Computed properties of Ag2BiS3 (P21/c)

Ag2BiS3 was modelled from Cu2BiS3 (Pc; itself made from Ag2BiO3 by substitution) by replacing Cu by Ag.

Method
VASP relaxed the cell in PBEsol, with PBE PAW potentials (S, Ag, Bi_d), a 500 eV cutoff, Gaussian smearing of 0.02 eV. A copy was also relaxed with the machine-learned potential PET-OMat-S.

Computing times, on virtual CPUs of a shared server
Method | k-points | One run
PBEsol (VASP) | 4×3×2 | 5.4 min on 6 CPUs
PET-OMat-S | n/a | under 1 s on 1 CPU
One run is the wall time to compute the 24-atom cell from scratch, at fixed geometry with those k-points, plus any analysis of its bands, orbitals and charges, which differs between methods.

Spin-orbit coupling is left out of the properties listed below, though the crystal holds Bi. The formation energy's elemental references include the S8 molecule.

Structure
data_Ag2BiS3
_symmetry_space_group_name_H-M 'P21/c'
_symmetry_Int_Tables_number 14
_cell_length_a 6.887
_cell_length_b 6.9
_cell_length_c 13.609
_cell_angle_alpha 90
_cell_angle_beta 120.13
_cell_angle_gamma 90
loop_
_atom_site_label
_atom_site_fract_x
_atom_site_fract_y
_atom_site_fract_z
S1 0.5693 0.1233 0.1809
S2 0.3146 0.2027 0.4179
S3 0.0297 0.7941 0.4246
Ag1 0 0 0
Ag2 0.0464 0.7182 0.2495
Ag3 0.5 0 0
Bi1 0.3407 0.4715 0.1008

Bi has 6 S at 2.69 to 2.98 Å.

Stability
At 0 K, PET-OMat-S finds no imaginary vibration at the zone centre.

Properties
Band gap (eV): PBEsol gives 0.37
Formation energy (eV/atom): PBEsol gives −0.151, PET-OMat-S gives −0.145
Volume per atom (Å³): PBEsol gives 23.31, PET-OMat-S gives 24.98
Bulk modulus (GPa): PET-OMat-S gives 36

In PBEsol the gap is nearly direct; the valence edge is mainly S p and Ag d; the conduction edge is mainly S p and Ag d.